Crystal record: PtRhCu2 (I-4m2)

This crystal was modelled from PtAgCu2 (I-4m2; itself made from Cu by substitution) by replacing Ag by Rh.

PBEsol: plane-wave DFT (our DFT code), gave the structure
MACE-MPA-0: machine-learned potential, relaxed for itself
LDA: plane-wave DFT (GPAW), at the PBEsol geometry

Computing times, on virtual CPUs of a shared Intel Xeon (Granite Rapids) server
Method | k-points | One run
PBEsol (our DFT code) | 14×14×14 | 3.3 min on 2 CPUs
LDA (GPAW) | 14×14×14 | not given
MACE-MPA-0 | n/a | under 1 s on 1 CPU
One run is the wall time to compute the 4-atom cell from scratch, at fixed geometry with those k-points, plus any analysis of its bands, orbitals and charges, which differs between methods.

The plasma energy is the unscreened one, from the bands' slopes on the Fermi surface, which was sampled on a fine grid of its own, and not on the k-mesh. It is not the plasmon's energy, which is shifted by transitions between bands. Among metals that have been measured, Drude fits to optical data mostly come within 10% of such values for simple and noble metals. They are up to about 40% lower for transition metals and their compounds, and lower still for strongly correlated ones. The mean over directions is a root mean square. Spin-orbit coupling can matter with Pt: in tests on metals with 5d elements, it lowered the plasma energy by 5% typically and 17% at most. The spins were started parallel, and another order may lie lower.

The crystal is tetragonal (I-4m2). Its primitive cell in fractional coordinates:
a, b, c = 4.565, 4.565, 4.565 Å; α, β, γ = 131.76°, 131.76°, 70.61°
Cu 0.5 0.5 0
Cu 0.75 0.25 0.5
Rh 0.25 0.75 0.5
Pt 0 0 0

At 0 K, PBEsol finds no imaginary vibration at the zone centre.

Property | PBEsol | MACE-MPA-0 | LDA
Formation energy (eV/atom) | 0.009 | −0.023 | n/a
Spin moment per atom (μB) | 0.09 | n/a | 0.00
Volume per atom (Å³) | 12.97 | 13.53 | n/a
Drude plasma energy (mean over directions), in eV | 4.01 | n/a | n/a

It has no band gap in PBEsol, and the states at the Fermi level are mainly Rh d and Pt d.